Cubic InNiF3 from first principles

The starting structure is that of NaNiF3 (Pnma), with Na replaced by In.

VASP relaxed the atoms and the lattice in PBE+U, with PBE PAW potentials (F, Ni_pv, In_d), a 520 eV cutoff, Gaussian smearing of 0.05 eV, U = 6.2 eV on Ni d and 4×3×4 k-points along the computed cell's own vectors. r2SCAN was run once at that geometry, with no U, from the same starting spins. The spins are collinear and spin–orbit coupling is left out, so no moment has an orbital part. An atom's moment is the part within a sphere round it, so the atoms' moments needn't add up to the cell's. In a test, such moments on V to Ni lay typically 0.2 to 0.4 μB from measured ordered moments. In a test, a search of spin orders like the one below ended with antiparallel spins for three in four known antiferromagnets, and with parallel ones for seven in eight ferromagnets.

Computing times, on virtual CPUs of a shared server
Method | k-points | Work | Runs | Total CPU time
PBE+U (VASP) | 4×3×4 | 1 cell of 20 atoms, relaxed | 6 | 3.9 h
r2SCAN (VASP) | 4×3×4 | 1 cell of 20 atoms, fixed geometry | 1 | 93 min
A total includes any relaxation, mostly from another method's geometry, and further runs for band edges, spin states, other properties or references, whose cells and meshes can differ.

The PBE+U formation energy is against the pure elements, each relaxed by the same method but with no U on Ni. It includes the fitted corrections of Wang et al. (2021) that the Materials Project uses: −0.462 eV for each F and −2.541 eV for each Ni. In a test on known compounds, such values lay typically 0.05 eV per atom from measured enthalpies, and over 0.18 in one case of ten. It doesn't show whether the crystal is stable against other compounds.

Property | Method and value
Net spin moment of the 20-atom cell | PBE+U gives 0.00 μB, r2SCAN gives 0.00 μB
Formation energy | PBE+U gives −2.129 eV/atom
Volume | PBE+U gives 14.12 Å³ per atom

In PBE+U the state given has antiparallel spins that cancel, and a gap at the computed k-points. Its spins started with sizes of 3 μB on Ni. The crystal was first relaxed from a start with parallel spins, and two other patterns of signs were then tried at that geometry. The lower lay 38 meV per atom of Ni below the first state, so it was relaxed in its turn and is the one given. The first had parallel spins, with a net moment of 8.00 μB for this cell. An order that wasn't tried may lie lower. The relaxation kept the symmetry of the atoms and their starting spins. Any distortions of under 0.02 Å were then averaged out. The crystal started in the space group Pnma and ended in Pm-3m. That change may belong to this one state at 0 K, and need not be seen in a sample.

The crystal is cubic (Pm-3m). Its 20-atom cell in fractional coordinates:
a, b, c = 5.845, 8.265, 5.845 Å; α, β, γ = 90°, 90°, 90°
F 0.75 0.5 0.75
F 0.75 0.5 0.25
F 0.25 0 0.75
F 0.25 0 0.25
F 0.25 0.5 0.25
F 0.25 0.5 0.75
F 0.75 0 0.25
F 0.75 0 0.75
F 0 0.25 0
F 0.5 0.75 0.5
F 0.5 0.25 0.5
F 0 0.75 0
Ni 0.5 0.5 0.5
Ni 0 0.5 0
Ni 0 0 0
Ni 0.5 0 0.5
In 0.5 0.75 0
In 0 0.25 0.5
In 0 0.75 0.5
In 0.5 0.25 0

Spin moments in μB, in the same order of atoms:
PBE+U: 0.00 0.00 0.00 0.00 0.00 0.00 0.00 0.00 0.00 0.00 0.00 0.00 1.83 −1.83 1.83 −1.83 0.00 0.00 0.00 0.00
r2SCAN: 0.00 0.00 0.00 0.00 0.00 0.00 0.00 0.00 0.00 0.00 0.00 0.00 1.74 −1.74 1.74 −1.74 0.00 0.00 0.00 0.00